Relaxed structures: Ti3B4

The amount of Br in Ti3B4 was varied, by putting it in place of one B atom (3-fold site) in cells of 35, 14 and 7 atoms. In each cell the atoms and the lattice relaxed.

Ti3B4 (Immm), relaxed in r2SCAN+rVV10 (VASP):
{"group": "Immm", "cell": {"a": 3.031, "b": 3.255, "c": 13.713}, "sites": [["B", "4i", 0, 0, 0.4356], ["B", "4j", 0, 0.5, 0.1319], ["Ti", "2a", 0, 0, 0], ["Ti", "4j", 0, 0.5, 0.3144]]}

Ti3B4 (Immm), relaxed in HSE06 (our DFT code):
{"group": "Immm", "cell": {"a": 3.02, "b": 3.24, "c": 13.665}, "sites": [["B", "4i", 0, 0, 0.4356], ["B", "4j", 0, 0.5, 0.1322], ["Ti", "2a", 0, 0, 0], ["Ti", "4j", 0, 0.5, 0.3147]]}

Ti3B4 (Immm), relaxed in LDA (CP2K):
{"group": "Immm", "cell": {"a": 2.995, "b": 3.198, "c": 13.541}, "sites": [["B", "4i", 0, 0, 0.4356], ["B", "4j", 0, 0.5, 0.1318], ["Ti", "2a", 0, 0, 0], ["Ti", "4j", 0, 0.5, 0.3144]]}

Br substituting for B (3-fold site) in Ti3B4 (Immm), 5% Br, relaxed in r2SCAN (our DFT code):
35
Lattice="6.1415 -3.302 0 3.0727 6.6077 0 -4.6071 -1.6528 6.9436" pbc="T T T"
Ti 6.076 -3.245 0.055
Ti 3.14 0.071 0.055
Ti 3.003 3.234 0.055
Ti 6.208 3.248 0.055
B 4.591 -1.647 0.888
B 1.528 1.646 0.894
B 7.694 1.65 0.888
B 4.615 1.659 0.894
B 4.608 4.956 1.277
B -0.01 1.653 1.817
B 3.072 1.652 1.823
B 6.153 1.652 1.817
B 3.107 -1.651 1.887
B 3.036 4.956 1.887
Ti 4.624 0.006 2.543
Ti 1.519 3.299 2.543
Ti 4.606 -3.302 2.573
Ti 1.528 0.055 2.593
Ti 4.615 3.25 2.593
Ti -0.003 1.624 4.323
Ti 0.004 4.983 4.323
Ti 3.035 -1.702 4.378
Ti 0.036 -1.601 4.378
Ti 3.072 1.652 4.37
B 4.352 -0.026 4.778
B 1.791 3.331 4.778
B 1.544 -3.31 5.144
B -1.536 0 5.137
B 1.526 0.008 5.144
B 0.004 -3.292 6.031
B 3.067 -0.011 6.031
B -3.07 -0.002 6.058
B -0.001 0.001 6.058
Br 0.001 3.303 6.084
Ti 1.535 -1.651 6.942

Br substituting for B (3-fold site) in Ti3B4 (Immm), 5% Br, relaxed in PBEsol (our DFT code):
35
Lattice="6.1153 -3.2692 0 3.0591 6.541 0 -4.5872 -1.6359 6.9031" pbc="T T T"
Ti 6.056 -3.221 0.052
Ti 3.121 0.061 0.052
Ti 2.995 3.211 0.052
Ti 6.176 3.223 0.052
B 4.576 -1.631 0.886
B 1.523 1.63 0.891
B 4.593 1.641 0.891
B 7.656 1.634 0.886
B 4.588 4.906 1.246
B -0.008 1.635 1.813
B 3.058 1.636 1.817
B 6.124 1.636 1.813
B 3.095 -1.635 1.879
B 3.022 4.907 1.879
Ti 4.604 0.005 2.53
Ti 1.513 3.266 2.53
Ti 4.586 -3.269 2.56
Ti 1.523 0.05 2.58
Ti 4.593 3.221 2.58
Ti -0.002 1.606 4.299
Ti 3.058 1.636 4.342
Ti 0.004 4.934 4.299
Ti 3.021 -1.682 4.351
Ti 0.036 -1.588 4.351
B 4.349 -0.025 4.759
B 1.768 3.296 4.759
B 1.535 -3.277 5.107
B -1.529 0 5.102
B 1.522 0.007 5.107
B 0.002 -3.259 5.999
B -3.057 -0.001 6.022
B -0.001 0 6.022
B 3.055 -0.01 5.999
Br 0.001 3.27 6.039
Ti 1.529 -1.635 6.902

Br substituting for B (3-fold site) in Ti3B4 (Immm), 5% Br, relaxed in HSE06 (our DFT code):
35
Lattice="6.1161 -3.281 0 3.0596 6.5649 0 -4.5878 -1.642 6.9123" pbc="T T T"
Ti 6.117 0.001 0.001
Ti 6.053 -3.227 0.055
Ti 3.125 0.068 0.055
Ti 2.992 3.215 0.055
Ti 6.181 3.229 0.055
B 4.572 -1.637 0.885
B 1.523 1.637 0.891
B 4.595 1.646 0.891
B 7.661 1.639 0.885
B 4.588 4.924 1.254
B -0.01 1.641 1.816
B 3.059 1.642 1.821
B 6.127 1.642 1.816
B 3.094 -1.641 1.883
B 3.023 4.924 1.883
Ti 4.604 0.006 2.534
Ti 1.513 3.278 2.534
Ti 4.587 -3.281 2.561
Ti 1.52 0.05 2.578
Ti 4.598 3.234 2.578
Ti -0.003 1.617 4.307
Ti 0.004 4.947 4.307
Ti 3.023 -1.689 4.359
Ti 0.034 -1.593 4.359
Ti 3.059 1.642 4.351
B 4.341 -0.023 4.752
B 1.777 3.306 4.752
B 1.537 -3.287 5.115
B -1.529 0 5.107
B 1.521 0.006 5.115
B 0.002 -3.27 6.005
B -3.057 -0.001 6.031
B -0.001 0 6.031
B 3.056 -0.012 6.005
Br 0.001 3.282 6.055

Br substituting for B (3-fold site) in Ti3B4 (Immm), 12.5% Br, relaxed in r2SCAN (our DFT code):
14
Lattice="-3.1403 -3.3488 0 -3.1432 3.3515 0 1.5716 -1.6757 -7.127" pbc="T T T"
Ti -1.57 -1.674 -6.979
Ti -1.572 1.676 -6.978
B -3.142 0.001 -6.245
B 0 0 -5.758
B -1.531 -3.351 -5.207
B -1.609 0.002 -5.207
Ti 0.006 -1.732 -4.475
Ti -3.146 -1.617 -4.475
Ti -4.709 -0.025 -2.711
Ti -1.574 0.028 -2.711
B -2.857 -1.68 -2.218
B -3.427 1.683 -2.218
B -1.57 -1.674 -0.961
Br -1.572 1.676 -0.873

Br substituting for B (3-fold site) in Ti3B4 (Immm), 12.5% Br, relaxed in PBEsol (our DFT code):
14
Lattice="-3.1239 -3.3134 0 -3.1259 3.3152 0 1.5629 -1.6576 -7.0669" pbc="T T T"
Ti -1.562 -1.657 -6.934
Ti -1.563 1.658 -6.933
B -3.125 0.001 -6.181
B 0 0 -5.746
B -1.523 -3.315 -5.159
B -1.601 0.002 -5.159
Ti 0.006 -1.705 -4.436
Ti -3.13 -1.609 -4.436
Ti -4.684 -0.022 -2.683
Ti -1.565 0.024 -2.683
B -2.862 -1.661 -2.183
B -3.387 1.663 -2.183
B -1.562 -1.657 -0.941
Br -1.563 1.658 -0.876

Br substituting for B (3-fold site) in Ti3B4 (Immm), 12.5% Br, relaxed in HSE06 (our DFT code):
14
Lattice="-3.1254 -3.3226 0 -3.1281 3.3252 0 1.5641 -1.6626 -7.0919" pbc="T T T"
Ti -1.563 -1.661 -6.95
Ti -1.564 1.663 -6.948
B -3.127 0.001 -6.211
B 0 0 -5.742
B -1.524 -3.324 -5.177
B -1.602 0.001 -5.177
Ti 0.006 -1.714 -4.454
Ti -3.131 -1.609 -4.454
Ti -4.687 -0.021 -2.69
Ti -1.567 0.023 -2.69
B -2.857 -1.667 -2.212
B -3.397 1.669 -2.212
B -1.563 -1.661 -0.953
Br -1.564 1.663 -0.866

Br substituting for B (3-fold site) in Ti3B4 (Immm), 25% Br, relaxed in r2SCAN (our DFT code):
7
Lattice="-3.0703 0 0 0 -3.2261 0 -1.5351 -1.6131 9.5434" pbc="T T T"
Ti -3.053 -3.015 0.924
B -1.518 -1.402 1.817
B -3.053 -1.402 2.668
Ti -1.518 -3.015 3.448
B -1.518 -3.015 5.614
Ti -3.053 -1.402 5.665
Br -3.053 -4.628 8.408

Br substituting for B (3-fold site) in Ti3B4 (Immm), 25% Br, relaxed in PBEsol (our DFT code):
7
Lattice="-3.0537 0 0 0 -3.1996 0 -1.5268 -1.5998 9.3726" pbc="T T T"
Ti -3.036 -2.99 0.889
B -1.51 -1.391 1.775
B -3.036 -1.391 2.628
Ti -1.51 -2.99 3.397
B -1.51 -2.99 5.555
Ti -3.036 -1.391 5.562
Br -3.036 -4.59 8.229

Br substituting for B (3-fold site) in Ti3B4 (Immm), 25% Br, relaxed in r2SCAN+rVV10 (VASP):
7
Lattice="-3.0684 0 0 0 -3.2203 0 -1.5342 -1.6102 9.4939" pbc="T T T"
Ti -3.051 -3.01 0.91
B -1.517 -1.4 1.802
B -3.051 -1.4 2.66
Ti -1.517 -3.01 3.435
B -1.517 -3.01 5.599
Ti -3.051 -1.4 5.639
Br -3.051 -4.62 8.35

Br substituting for B (3-fold site) in Ti3B4 (Immm), 25% Br, relaxed in HSE06 (our DFT code):
7
Lattice="-3.0545 0 0 0 -3.2067 0 -1.5272 -1.6034 9.5156" pbc="T T T"
Ti -3.037 -2.997 0.921
B -1.51 -1.394 1.809
B -3.037 -1.394 2.671
Ti -1.51 -2.997 3.442
B -1.51 -2.997 5.597
Ti -3.037 -1.394 5.624
Br -3.037 -4.6 8.396

Br substituting for B (3-fold site) in Ti3B4 (Immm), 25% Br, relaxed in LDA (CP2K):
7
Lattice="-3.0299 0 0 0 -3.164 0 -1.5149 -1.582 9.3106" pbc="T T T"
Ti -3.013 -2.957 0.881
B -1.498 -1.375 1.767
B -3.013 -1.375 2.603
Ti -1.498 -2.957 3.376
B -1.498 -2.957 5.511
Ti -3.013 -1.375 5.537
Br -3.013 -4.539 8.172
